Relaxed structures: Mg2MoO5

Hydrostatic pressure was applied to Mg2MoO5. The atoms and the lattice relaxed at each pressure.

Mg2MoO5 (Cmcm), at 5 GPa, relaxed in r2SCAN (VASP):
{"group": "Cmcm", "cell": {"a": 3.811, "b": 9.78, "c": 9.778}, "sites": [["Mg", "8f", 0, 0.1446, 0.5603], ["Mo", "4c", 0, 0.1843, 0.25], ["O", "4c", 0, 0.2708, 0.75], ["O", "8f", 0, 0.0465, 0.1247], ["O", "8f", 0, 0.3052, 0.0897]]}

Mg2MoO5 (Cmcm), at 5 GPa, relaxed in PBEsol (GPAW):
{"group": "Cmcm", "cell": {"a": 3.807, "b": 9.826, "c": 9.776}, "sites": [["Mg", "8f", 0, 0.1451, 0.5605], ["Mo", "4c", 0, 0.1829, 0.25], ["O", "4c", 0, 0.2753, 0.75], ["O", "8f", 0, 0.0462, 0.1251], ["O", "8f", 0, 0.3044, 0.0909]]}

Mg2MoO5 (Cmcm), at 10 GPa, relaxed in r2SCAN (VASP):
{"group": "Cmcm", "cell": {"a": 3.796, "b": 9.613, "c": 9.679}, "sites": [["Mg", "8f", 0, 0.145, 0.5602], ["Mo", "4c", 0, 0.1871, 0.25], ["O", "4c", 0, 0.2672, 0.75], ["O", "8f", 0, 0.0469, 0.1247], ["O", "8f", 0, 0.3084, 0.0878]]}

Mg2MoO5 (Cmcm), at 10 GPa, relaxed in PBEsol (GPAW):
{"group": "Cmcm", "cell": {"a": 3.794, "b": 9.644, "c": 9.666}, "sites": [["Mg", "8f", 0, 0.1454, 0.5605], ["Mo", "4c", 0, 0.1861, 0.25], ["O", "4c", 0, 0.2712, 0.75], ["O", "8f", 0, 0.0467, 0.1251], ["O", "8f", 0, 0.308, 0.0889]]}

Mg2MoO5 (Cmcm), at 15 GPa, relaxed in r2SCAN (VASP):
{"group": "Cmcm", "cell": {"a": 3.781, "b": 9.463, "c": 9.597}, "sites": [["Mg", "8f", 0, 0.1453, 0.5598], ["Mo", "4c", 0, 0.1895, 0.25], ["O", "4c", 0, 0.2644, 0.75], ["O", "8f", 0, 0.0471, 0.1248], ["O", "8f", 0, 0.3113, 0.0862]]}
